Relaxed structures: Ga6PAs2Sb3

In Ga6PAs2Sb3, one Sb atom in 6 (site 3 of 3) was replaced by Si, Sn or Te. All runs used one cell of 24 atoms, in which the atoms and the lattice relaxed.

Ga6PAs2Sb3 (P1), relaxed in PBEsol (our DFT code):
24
Lattice="-2.4027 4.1324 6.7757 2.4037 4.1333 -6.7759 -10.7547 -2.0677 0.0213" pbc="T T T"
As -4.83 4.132 -4.274
Sb -8.308 2.066 -4.198
Sb -1.196 2.066 -4.203
Ga -2.548 4.132 -3.467
Ga -5.86 2.066 -3.317
Ga -9.526 0 -3.177
Ga -9.526 4.133 -3.177
Sb -2.381 4.132 -0.89
P -9.493 0 -0.798
As -6.012 2.065 -0.823
P -9.493 4.133 -0.798
As -6.011 6.197 -0.824
Ga -10.598 2.066 -0.076
Ga -7.213 -0.002 -0.02
Ga -3.679 2.066 -0.006
Ga -7.213 4.131 -0.02
Ga -3.678 6.199 -0.007
As -7.233 4.132 2.502
Sb -10.711 2.066 2.578
Sb -3.599 2.065 2.572
Ga -4.951 4.132 3.309
Ga -8.263 2.065 3.459
Sb -4.784 4.132 5.886
Ga -13.001 2.066 6.699

Si substituting for Sb (site 3 of 3) in Ga6PAs2Sb3 (P1), 1 in 6, relaxed in r2SCAN (our DFT code):
24
Lattice="-2.3742 4.0728 6.7119 2.3776 4.1155 -6.7368 -10.72 -2.0514 -0.0035" pbc="T T T"
Sb -8.295 2.053 -4.198
Sb -1.198 2.087 -4.21
As -4.781 4.102 -4.247
Ga -5.856 2.064 -3.314
Ga -2.558 4.113 -3.27
Ga -9.515 -0.007 -3.167
Ga -9.517 4.118 -3.186
Si -2.359 4.089 -0.897
As -5.972 6.126 -0.852
P -9.468 0.018 -0.802
As -5.957 2.054 -0.831
P -9.491 4.072 -0.825
Ga -0.025 4.093 -0.179
Ga -3.592 2.205 -0.097
Ga -7.207 4.085 -0.065
Ga -3.598 5.992 -0.118
Ga -7.17 0.004 -0.029
Sb -10.679 2.032 2.482
Sb -3.576 2.003 2.515
As -7.189 4.078 2.456
Ga -4.913 4.092 3.267
Ga -8.248 2.027 3.398
Sb -4.757 4.07 5.853
Ga -12.933 2.028 6.602

Si substituting for Sb (site 3 of 3) in Ga6PAs2Sb3 (P1), 1 in 6, relaxed in PBEsol (our DFT code):
24
Lattice="-2.3708 4.0545 6.6958 2.3748 4.0997 -6.722 -10.6958 -2.0437 0.0006" pbc="T T T"
Sb -8.277 2.043 -4.188
Sb -1.19 2.085 -4.2
As -4.776 4.084 -4.241
Ga -5.844 2.054 -3.303
Ga -2.561 4.097 -3.261
Ga -9.495 -0.008 -3.151
Ga -9.495 4.102 -3.171
Si -2.344 4.072 -0.896
P -9.444 0.018 -0.792
As -5.94 2.045 -0.826
P -9.468 4.053 -0.816
As -5.955 6.1 -0.847
Ga -0.017 4.077 -0.185
Ga -3.581 2.199 -0.094
Ga -7.191 4.067 -0.063
Ga -3.587 5.965 -0.116
Ga -7.154 0.003 -0.028
As -7.178 4.06 2.448
Sb -10.656 2.022 2.473
Sb -3.564 1.989 2.511
Ga -4.904 4.074 3.257
Ga -8.233 2.018 3.395
Sb -4.747 4.052 5.838
Ga -12.906 2.018 6.587

Si substituting for Sb (site 3 of 3) in Ga6PAs2Sb3 (P1), 1 in 6, relaxed in optB88-vdW (CP2K):
24
Lattice="-2.453 4.1417 6.8834 2.4545 4.167 -6.8987 -10.9305 -2.079 0.0434" pbc="T T T"
Sb -8.442 2.065 -4.28
Sb -1.197 2.113 -4.3
As -4.865 4.153 -4.309
Ga -5.964 2.076 -3.363
Ga -2.605 4.15 -3.302
Ga -9.686 -0.02 -3.179
Ga -9.689 4.149 -3.198
Sb -2.444 0.03 -0.882
Si -2.393 4.151 -0.905
P -9.637 0.027 -0.776
As -6.087 2.096 -0.833
P -9.683 4.136 -0.799
As -6.059 6.227 -0.836
Ga -0.024 4.15 -0.171
Ga -3.692 2.276 -0.071
Ga -3.626 6.08 -0.082
Ga -7.293 0.004 0.023
Ga -7.351 4.169 -0.046
As -7.345 4.14 2.533
Sb -3.661 2.023 2.591
Sb -10.905 2.054 2.597
Ga -5.026 4.148 3.372
Ga -8.425 2.063 3.527
Ga -13.229 2.082 6.781

Sn substituting for Sb (site 3 of 3) in Ga6PAs2Sb3 (P1), 1 in 6, relaxed in r2SCAN (our DFT code):
24
Lattice="-2.4223 4.0853 6.7818 2.4238 4.111 -6.7971 -10.8718 -2.0508 0.0156" pbc="T T T"
As -4.886 4.104 -4.314
Sb -8.395 2.051 -4.216
Sb -1.211 2.074 -4.211
Ga -2.628 4.113 -3.452
Ga -5.935 2.054 -3.341
Ga -9.637 -0.005 -3.197
Ga -9.627 4.112 -3.201
Sn -2.352 4.093 -0.902
P -9.585 -0.003 -0.816
As -6.085 2.04 -0.838
P -9.572 4.101 -0.816
As -6.068 6.152 -0.843
Ga -10.725 2.05 -0.112
Ga -7.314 -0.009 -0.038
Ga -3.761 2.096 -0.014
Ga -7.291 4.104 -0.036
Ga -3.752 6.11 -0.023
As -7.285 4.089 2.5
Sb -10.806 2.043 2.557
Sb -3.628 2.023 2.577
Ga -4.997 4.091 3.319
Ga -8.363 2.042 3.454
Sb -4.822 4.087 5.91
Ga -13.122 2.036 6.704

Sn substituting for Sb (site 3 of 3) in Ga6PAs2Sb3 (P1), 1 in 6, relaxed in PBEsol (our DFT code):
24
Lattice="-2.396 4.0938 6.7419 2.399 4.1149 -6.7537 -10.8445 -2.056 -0.0164" pbc="T T T"
As -4.896 4.108 -4.305
Sb -8.382 2.051 -4.215
Sb -1.214 2.074 -4.187
Ga -2.641 4.117 -3.455
Ga -5.925 2.051 -3.336
Ga -9.62 -0.006 -3.205
Ga -9.606 4.115 -3.206
Sn -2.34 4.099 -0.895
P -9.566 -0.006 -0.833
As -6.077 2.041 -0.844
P -9.551 4.107 -0.83
As -6.056 6.16 -0.845
Ga -7.299 -0.012 -0.066
Ga -10.689 2.052 -0.144
Ga -7.274 4.109 -0.056
Ga -3.752 2.092 -0.041
Ga -3.738 6.122 -0.044
Sb -10.769 2.047 2.516
As -7.263 4.094 2.467
Sb -3.603 2.028 2.557
Ga -4.978 4.097 3.283
Ga -8.328 2.047 3.419
Sb -4.792 4.095 5.872
Ga -13.073 2.039 6.63

Te substituting for Sb (site 3 of 3) in Ga6PAs2Sb3 (P1), 1 in 6, relaxed in r2SCAN (our DFT code):
24
Lattice="-2.4164 4.1914 6.786 2.4166 4.1912 -6.7858 -10.8275 -2.0959 0.0165" pbc="T T T"
As -4.881 4.191 -4.274
Sb -8.362 2.096 -4.208
Sb -1.207 2.072 -4.184
Ga -2.567 4.19 -3.549
Ga -5.895 2.089 -3.332
Ga -9.568 0.008 -3.193
Ga -9.57 4.182 -3.196
Te -2.4 4.191 -0.863
P -9.556 -0.015 -0.807
As -6.083 2.099 -0.835
P -9.559 4.207 -0.813
As -6.085 6.282 -0.839
Ga -10.52 2.097 -0.055
Ga -7.259 0 -0.029
Ga -3.768 2.02 0.008
Ga -7.267 4.191 -0.026
Ga -3.768 6.363 0.004
As -7.3 4.191 2.5
Sb -10.794 2.095 2.588
Sb -3.625 2.118 2.605
Ga -5.016 4.191 3.31
Ga -8.314 2.101 3.447
Sb -4.79 4.193 5.896
Ga -13.046 2.095 6.704

Te substituting for Sb (site 3 of 3) in Ga6PAs2Sb3 (P1), 1 in 6, relaxed in PBEsol (our DFT code):
24
Lattice="-2.4105 4.1776 6.766 2.4108 4.1776 -6.7659 -10.7922 -2.0892 0.0198" pbc="T T T"
As -4.871 4.177 -4.263
Sb -8.334 2.09 -4.196
Sb -1.195 2.063 -4.166
Ga -2.558 4.176 -3.541
Ga -5.873 2.083 -3.319
Ga -9.532 0.01 -3.175
Ga -9.535 4.167 -3.18
Te -2.387 4.177 -0.862
P -9.526 -0.013 -0.798
As -6.063 2.093 -0.829
P -9.531 4.192 -0.805
As -6.068 6.261 -0.833
Ga -10.494 2.09 -0.055
Ga -7.234 0.001 -0.027
Ga -3.748 2.014 0.013
Ga -7.246 4.176 -0.027
Ga -3.75 6.341 0.007
As -7.288 4.178 2.489
Sb -10.763 2.088 2.582
Sb -3.609 2.114 2.604
Ga -5.007 4.178 3.295
Ga -8.288 2.094 3.44
Sb -4.77 4.179 5.876
Ga -13.003 2.089 6.684
